Relaxed structures: CaLaPt4In2

Films of CaLaPt4In2 with (11-20) faces were cut to different thicknesses. Each has the bulk's composition, and bare surfaces. The in-plane lattice was held at the bulk's, and all atoms relaxed.

The (11-20) surface of CaLaPt4In2 (P-6m2), 4.6 Å film, relaxed in r2SCAN:
16
Lattice="9.2264 0 0 0 7.9732 0 0 0 15.292" pbc="T T F"
La 4.613 1.505 6.353
Ca 0 3.802 6.352
In 2.208 6.636 6.434
In 7.018 6.636 6.434
Pt 1.326 1.174 6.753
Pt 7.9 1.174 6.753
Pt 3.283 4.153 6.793
Pt 5.943 4.153 6.793
Pt 3.283 0.167 8.499
Pt 5.943 0.167 8.499
Pt 1.326 5.161 8.539
Pt 7.9 5.161 8.539
In 2.208 2.65 8.858
In 7.018 2.65 8.858
La 4.613 5.491 8.939
Ca 0 7.789 8.94

The (11-20) surface of CaLaPt4In2 (P-6m2), 4.6 Å film, relaxed in PBEsol:
16
Lattice="9.0407 0 0 0 7.9434 0 0 0 15.292" pbc="T T F"
La 4.52 1.493 6.378
Ca 0 3.8 6.368
In 2.169 6.613 6.422
In 6.872 6.613 6.422
Pt 1.326 1.192 6.736
Pt 7.715 1.192 6.736
Pt 3.197 4.112 6.766
Pt 5.844 4.112 6.766
Pt 3.197 0.14 8.526
Pt 5.844 0.14 8.526
Pt 1.326 5.164 8.556
Pt 7.715 5.164 8.556
In 2.169 2.641 8.87
In 6.872 2.641 8.87
La 4.52 5.465 8.914
Ca 0 7.772 8.924

The (11-20) surface of CaLaPt4In2 (P-6m2), 6.9 Å film, relaxed in r2SCAN:
24
Lattice="9.2264 0 0 0 7.9732 0 0 0 17.584" pbc="T T F"
La 4.613 1.433 6.4
Ca 0 3.858 6.414
In 2.207 6.633 6.579
In 7.019 6.633 6.579
Pt 1.396 1.231 6.665
Pt 7.83 1.231 6.665
Pt 3.221 4.064 6.658
Pt 6.006 4.064 6.658
Pt 3.229 0.129 8.792
Pt 5.997 0.129 8.792
In 2.215 2.678 8.792
In 7.012 2.678 8.792
Pt 1.351 5.244 8.792
Pt 7.876 5.244 8.792
La 4.613 5.383 8.792
Ca 0 7.922 8.792
Pt 1.396 1.231 10.919
Pt 7.83 1.231 10.919
Pt 3.221 4.064 10.926
Pt 6.006 4.064 10.926
In 2.207 6.633 11.005
In 7.019 6.633 11.005
La 4.613 1.433 11.184
Ca 0 3.858 11.17

The (11-20) surface of CaLaPt4In2 (P-6m2), 6.9 Å film, relaxed in PBEsol:
24
Lattice="9.0407 0 0 0 7.9434 0 0 0 17.584" pbc="T T F"
La 4.52 1.428 6.421
Ca 0 3.852 6.413
In 2.168 6.609 6.567
In 6.872 6.609 6.567
Pt 1.384 1.238 6.663
Pt 7.656 1.238 6.663
Pt 3.144 4.038 6.656
Pt 5.897 4.038 6.656
Pt 3.151 0.111 8.792
Pt 5.89 0.111 8.792
In 2.167 2.669 8.792
In 6.873 2.669 8.792
Pt 1.342 5.234 8.792
Pt 7.698 5.234 8.792
La 4.52 5.355 8.792
Ca 0 7.895 8.792
Pt 1.384 1.238 10.921
Pt 7.656 1.238 10.921
Pt 3.144 4.038 10.928
Pt 5.897 4.038 10.928
In 2.168 6.609 11.017
In 6.872 6.609 11.017
La 4.52 1.428 11.163
Ca 0 3.852 11.171

The (11-20) surface of CaLaPt4In2 (P-6m2), 9.2 Å film, relaxed in r2SCAN:
32
Lattice="9.2264 0 0 0 7.9732 0 0 0 19.876" pbc="T T F"
La 4.613 1.478 6.42
Ca 0 3.842 6.447
In 2.224 6.628 6.485
In 7.002 6.628 6.485
Pt 1.432 1.246 6.663
Pt 7.795 1.246 6.663
Pt 3.181 4.048 6.687
Pt 6.046 4.048 6.687
Pt 3.147 0.03 8.718
Pt 6.08 0.03 8.718
In 2.188 2.668 8.844
In 7.039 2.668 8.844
Pt 1.41 5.312 8.757
Pt 7.816 5.312 8.757
Ca 0 7.962 8.82
La 4.613 5.324 8.856
La 4.613 1.337 11.02
In 2.188 6.654 11.032
In 7.039 6.654 11.032
Pt 1.41 1.326 11.119
Pt 7.816 1.326 11.119
Ca 0 3.975 11.056
Pt 3.147 4.017 11.158
Pt 6.08 4.017 11.158
Pt 3.181 0.061 13.189
Pt 6.046 0.061 13.189
Pt 1.432 5.233 13.213
Pt 7.795 5.233 13.213
In 2.224 2.642 13.392
In 7.002 2.642 13.392
Ca 0 7.828 13.429
La 4.613 5.464 13.456

The (11-20) surface of CaLaPt4In2 (P-6m2), 9.2 Å film, relaxed in PBEsol:
32
Lattice="9.0407 0 0 0 7.9434 0 0 0 19.876" pbc="T T F"
La 4.52 1.471 6.426
Ca 0 3.834 6.44
In 2.195 6.607 6.484
In 6.846 6.607 6.484
Pt 1.433 1.263 6.661
Pt 7.608 1.263 6.661
Pt 3.104 4.017 6.688
Pt 5.936 4.017 6.688
Pt 3.085 0.024 8.727
Pt 5.956 0.024 8.727
Pt 1.396 5.292 8.755
Pt 7.645 5.292 8.755
Ca 0 7.938 8.808
In 2.142 2.656 8.859
In 6.899 2.656 8.859
La 4.52 5.291 8.857
La 4.52 1.319 11.019
In 2.142 6.628 11.017
In 6.899 6.628 11.017
Pt 1.396 1.32 11.121
Pt 7.645 1.32 11.121
Ca 0 3.966 11.068
Pt 3.085 3.996 11.149
Pt 5.956 3.996 11.149
Pt 3.104 0.046 13.188
Pt 5.936 0.046 13.188
Pt 1.433 5.234 13.215
Pt 7.608 5.234 13.215
In 2.195 2.636 13.392
In 6.846 2.636 13.392
La 4.52 5.443 13.45
Ca 0 7.806 13.436

The (11-20) surface of CaLaPt4In2 (P-6m2), 11.5 Å film, relaxed in r2SCAN:
40
Lattice="9.2264 0 0 0 7.9732 0 0 0 22.168" pbc="T T F"
La 4.613 1.409 6.443
Ca 0 3.868 6.45
In 2.204 6.622 6.497
In 7.022 6.622 6.497
Pt 1.378 1.202 6.648
Pt 7.849 1.202 6.648
Pt 3.24 4.086 6.667
Pt 5.986 4.086 6.667
Pt 3.14 0.043 8.745
Pt 6.086 0.043 8.745
In 2.197 2.667 8.75
In 7.029 2.667 8.75
Pt 1.423 5.303 8.77
Pt 7.803 5.303 8.77
La 4.613 5.35 8.878
Ca 0 7.954 8.86
Pt 1.528 1.352 11.084
La 4.613 1.364 11.084
Pt 7.698 1.352 11.084
Ca 0 3.981 11.084
Pt 2.962 3.98 11.084
Pt 6.265 3.98 11.084
In 2.169 6.657 11.084
In 7.058 6.657 11.084
La 4.613 5.35 13.29
Ca 0 7.954 13.308
Pt 3.14 0.043 13.423
Pt 6.086 0.043 13.423
In 2.197 2.667 13.418
In 7.029 2.667 13.418
Pt 1.423 5.303 13.398
Pt 7.803 5.303 13.398
Pt 1.378 1.202 15.52
Pt 7.849 1.202 15.52
Pt 3.24 4.086 15.501
Pt 5.986 4.086 15.501
La 4.613 1.409 15.725
Ca 0 3.868 15.718
In 2.204 6.622 15.671
In 7.022 6.622 15.671

The (11-20) surface of CaLaPt4In2 (P-6m2), 11.5 Å film, relaxed in PBEsol:
40
Lattice="9.0407 0 0 0 7.9434 0 0 0 22.168" pbc="T T F"
La 4.52 1.415 6.461
Ca 0 3.855 6.459
In 2.162 6.599 6.503
In 6.879 6.599 6.503
Pt 1.384 1.225 6.651
Pt 7.657 1.225 6.651
Pt 3.147 4.044 6.67
Pt 5.893 4.044 6.67
Pt 3.072 0.035 8.762
Pt 5.969 0.035 8.762
In 2.154 2.656 8.787
In 6.887 2.656 8.787
Pt 1.409 5.285 8.786
La 4.52 5.332 8.85
Pt 7.632 5.285 8.786
Ca 0 7.924 8.841
Pt 1.473 1.343 11.084
La 4.52 1.331 11.084
Pt 7.568 1.343 11.084
Ca 0 3.979 11.084
Pt 2.988 3.972 11.084
Pt 6.053 3.972 11.084
In 2.132 6.629 11.084
In 6.909 6.629 11.084
La 4.52 5.332 13.319
Ca 0 7.924 13.327
Pt 3.072 0.035 13.406
Pt 5.969 0.035 13.406
In 2.154 2.656 13.381
In 6.887 2.656 13.381
Pt 1.409 5.285 13.382
Pt 7.632 5.285 13.382
Pt 1.384 1.225 15.517
Pt 7.657 1.225 15.517
Pt 3.147 4.044 15.498
Pt 5.893 4.044 15.498
La 4.52 1.415 15.707
Ca 0 3.855 15.709
In 2.162 6.599 15.665
In 6.879 6.599 15.665
